Relaxed structures: Ti6Ni7Ga16

Hydrostatic pressure was applied to Ti6Ni7Ga16. The atoms and the lattice relaxed at each pressure.

Ti6Ni7Ga16 (Fm-3m), relaxed in PBEsol (VASP):
{"group": "Fm-3m", "cell": {"a": 11.711}, "sites": [["Ga", "32f", 0.123, 0.123, 0.123], ["Ga", "32f", 0.1504, 0.1504, 0.3496], ["Ni", "4a", 0, 0, 0], ["Ni", "24d", 0, 0.25, 0.25], ["Ti", "24e", 0, 0, 0.293]]}

Ti6Ni7Ga16 (Fm-3m), at 1.5 GPa, relaxed in PBEsol (VASP):
{"group": "Fm-3m", "cell": {"a": 11.67}, "sites": [["Ga", "32f", 0.1228, 0.1228, 0.1228], ["Ga", "32f", 0.151, 0.151, 0.349], ["Ni", "4a", 0, 0, 0], ["Ni", "24d", 0, 0.25, 0.25], ["Ti", "24e", 0, 0, 0.2942]]}

Ti6Ni7Ga16 (Fm-3m), at 3 GPa, relaxed in PBEsol (VASP):
{"group": "Fm-3m", "cell": {"a": 11.63}, "sites": [["Ga", "32f", 0.1226, 0.1226, 0.1226], ["Ga", "32f", 0.1514, 0.1514, 0.3486], ["Ni", "4a", 0, 0, 0], ["Ni", "24d", 0, 0.25, 0.25], ["Ti", "24e", 0, 0, 0.2952]]}

Ti6Ni7Ga16 (Fm-3m), at 4.5 GPa, relaxed in PBEsol (VASP):
{"group": "Fm-3m", "cell": {"a": 11.594}, "sites": [["Ga", "32f", 0.1224, 0.1224, 0.1224], ["Ga", "32f", 0.1517, 0.1517, 0.3483], ["Ni", "4a", 0, 0, 0], ["Ni", "24d", 0, 0.25, 0.25], ["Ti", "24e", 0, 0, 0.2955]]}

Ti6Ni7Ga16 (Fm-3m), at 6 GPa, relaxed in PBEsol (VASP):
{"group": "Fm-3m", "cell": {"a": 11.545}, "sites": [["Ga", "32f", 0.121, 0.121, 0.121], ["Ga", "32f", 0.1557, 0.1557, 0.3443], ["Ni", "4a", 0, 0, 0], ["Ni", "24d", 0, 0.25, 0.25], ["Ti", "24e", 0, 0, 0.3059]]}
